Trigonal Pd3AgAuIn from first principles

Pd3AgAuIn was modelled from Ni3AgCuIn (P3m1; itself made from Ni2In by substitution) by replacing Ni by Pd, then replacing Cu by Au.

How was it computed?
We optimised the atoms and lattice with plane-wave PBEsol in GPAW, keeping the symmetry. For comparison we relaxed it with the machine-learned potential MACE-MPA-0 and PBE (Quantum ESPRESSO).

Computing times, on virtual CPUs of a shared server
Method | k-points | One run
PBEsol (GPAW) | 10×10×7 | 2.6 min on 4 CPUs
PBE (Quantum ESPRESSO) | 10×10×7 | not given
SCAN (VASP) | 10×10×7 | not given
MACE-MPA-0 | n/a | under 1 s on 1 CPU
One run is the wall time to compute the 6-atom cell from scratch, at fixed geometry with those k-points, plus any analysis of its bands, orbitals and charges, which differs between methods.

A machine-learned potential finds that this structure, once disturbed, distorts and gains at least 14 meV per atom. The density of states is a broadened average over interpolated bands, and can be 20% or more from the value at the Fermi level itself.

Where are the atoms?
The crystal is trigonal, P3m1 (No. 156), with a = 4.500 Å, c = 5.518 Å. Its sites are Pd 1a (0, 0, 0.509), 1c (2/3, 1/3, 0.823), 1b (1/3, 2/3, 0.168); Au 1a (0, 0, 0.012); Ag 1c (2/3, 1/3, 0.322); In 1b (1/3, 2/3, 2/3).

What is known of its stability?
At 0 K, MACE-MPA-0 finds almost no stiffness against one strain.

What does the calculation predict?
Property | PBEsol | MACE-MPA-0 | PBE
Formation energy (eV/atom) | −0.311 | −0.303 | −0.305
Volume per atom (Å³) | 16.13 | 17.10 | 16.94
Density of states at E_F (states/eV per atom) | 0.36 | n/a | 0.37

It has no band gap in PBEsol.